Relaxed structures: HfTi3O8

Biaxial strain was applied to HfTi3O8 in the (001) plane. Positive strain is tensile. Indices refer to the conventional cell of the ordered crystal (P2/m). On the tetragonal axes of the simpler crystal in which Ti and Hf aren't told apart, (001) is of the type {100}. The atoms and the rest of the lattice relaxed, so that the only stress is the imposed one.

HfTi3O8 (P2/m), -2.4% biaxial strain in the (001) plane, relaxed in PBE (Quantum ESPRESSO):
{"group": "P2/m", "cell": {"a": 4.579, "b": 2.975, "c": 9.661, "beta": 90.04}, "sites": [["Hf", "1f", 0, 0.5, 0.5], ["O", "2m", 0.2025, 0, 0.091], ["O", "2m", 0.2222, 0, 0.5999], ["O", "2n", 0.2955, 0.5, 0.8482], ["O", "2n", 0.2976, 0.5, 0.3327], ["Ti", "1b", 0, 0.5, 0], ["Ti", "2m", 0.4991, 0, 0.2422]]}

HfTi3O8 (P2/m), -1.2% biaxial strain in the (001) plane, relaxed in PBE (Quantum ESPRESSO):
{"group": "P2/m", "cell": {"a": 4.635, "b": 3.012, "c": 9.528, "beta": 90.1}, "sites": [["Hf", "1f", 0, 0.5, 0.5], ["O", "2m", 0.1968, 0, 0.0935], ["O", "2m", 0.215, 0, 0.6022], ["O", "2n", 0.3008, 0.5, 0.8508], ["O", "2n", 0.3051, 0.5, 0.3351], ["Ti", "1b", 0, 0.5, 0], ["Ti", "2m", 0.4993, 0, 0.242]]}

HfTi3O8 (P2/m), +1.2% biaxial strain in the (001) plane, relaxed in PBE (Quantum ESPRESSO):
{"group": "P2/m", "cell": {"a": 4.748, "b": 3.085, "c": 9.257, "beta": 90.21}, "sites": [["Hf", "1f", 0, 0.5, 0.5], ["O", "2m", 0.1885, 0, 0.0976], ["O", "2m", 0.2039, 0, 0.6059], ["O", "2n", 0.3081, 0.5, 0.855], ["O", "2n", 0.3171, 0.5, 0.3392], ["Ti", "1b", 0, 0.5, 0], ["Ti", "2m", 0.4996, 0, 0.2418]]}

HfTi3O8 (P2/m), +2.4% biaxial strain in the (001) plane, relaxed in PBE (Quantum ESPRESSO):
{"group": "P2/m", "cell": {"a": 4.804, "b": 3.121, "c": 9.126, "beta": 90.26}, "sites": [["Hf", "1f", 0, 0.5, 0.5], ["O", "2m", 0.1862, 0, 0.0991], ["O", "2m", 0.2002, 0, 0.607], ["O", "2n", 0.3099, 0.5, 0.8563], ["O", "2n", 0.3214, 0.5, 0.3407], ["Ti", "1b", 0, 0.5, 0], ["Ti", "2m", 0.4997, 0, 0.2418]]}

HfTi3O8 (P2/m), +2.4% biaxial strain in the (001) plane, other dimensions held, relaxed in PBE (Quantum ESPRESSO):
{"group": "P2/m", "cell": {"a": 4.804, "b": 3.121, "c": 9.391, "beta": 90.16}, "sites": [["Hf", "1f", 0, 0.5, 0.5], ["O", "2m", 0.1892, 0, 0.0964], ["O", "2m", 0.2028, 0, 0.6045], ["O", "2n", 0.3076, 0.5, 0.8535], ["O", "2n", 0.3176, 0.5, 0.3384], ["Ti", "1b", 0, 0.5, 0], ["Ti", "2m", 0.5, 0, 0.7579]]}
